Crystal record: Nb2Si3C3Sn2 (R3m)

This crystal was modelled from Ge2Si3C3Sn2 (R3m; itself made from SiC by substitution) by replacing Ge by Pb, then replacing Pb by Ti, then replacing Ti by Nb.

How was it computed?
Structure relaxed by LDA in a DFT program. Relaxed separately: the machine-learned potential PET-OMat-S and r2SCAN.

Computing times, on virtual CPUs of a shared Intel Xeon (Granite Rapids) server
Method | k-points | One run
LDA | 11×11×11 | 4.6 min on 1 CPU
r2SCAN | 11×11×11 | 3 min on 2 CPUs
PET-OMat-S | n/a | under 1 s on 1 CPU
One run is the wall time to compute the 10-atom cell from scratch, at fixed geometry with those k-points, plus any analysis of its bands, orbitals and charges, which differs between methods.

A machine-learned potential finds that this structure, once disturbed, distorts and gains at least 175 meV per atom. The density of states is a broadened average over interpolated bands, and can be 20% or more from the value at the Fermi level itself. The formation energy's elemental references include diamond-cubic C.

Where are the atoms?
The crystal is trigonal (R3m). Its primitive cell in POSCAR format:
Nb2Si3C3Sn2
1.0
-3.1236 0 0
1.5618 -2.7052 0
1.5618 0.9017 17.7497
C Si Nb Sn
3 3 2 2
Direct
0.7698 0.3849 0.1548
0.2268 0.6134 0.8402
0.985 0.9925 0.9775
0.1271 0.0636 0.1907
0.1571 0.5786 0.7357
0.9167 0.9584 0.8751
0.2264 0.1132 0.3397
0.7539 0.877 0.6309
0.6885 0.3443 0.0328
0.6485 0.8243 0.4728

What does the calculation predict?
Method | Formation energy (eV/atom) | Volume per atom (Å³) | Density of states at E_F (states/eV per atom)
LDA | 0.372 | 15.00 | 0.57
PET-OMat-S | 0.350 | 15.75 | n/a
r2SCAN | 0.358 | 15.56 | 0.55

It has no band gap in LDA, and the states at the Fermi level are mainly Nb d.

What is known of its stability?
At 0 K, PET-OMat-S finds it unstable, with imaginary vibration at the zone centre (down to 58i cm⁻¹). In LDA it is unstable against its elements.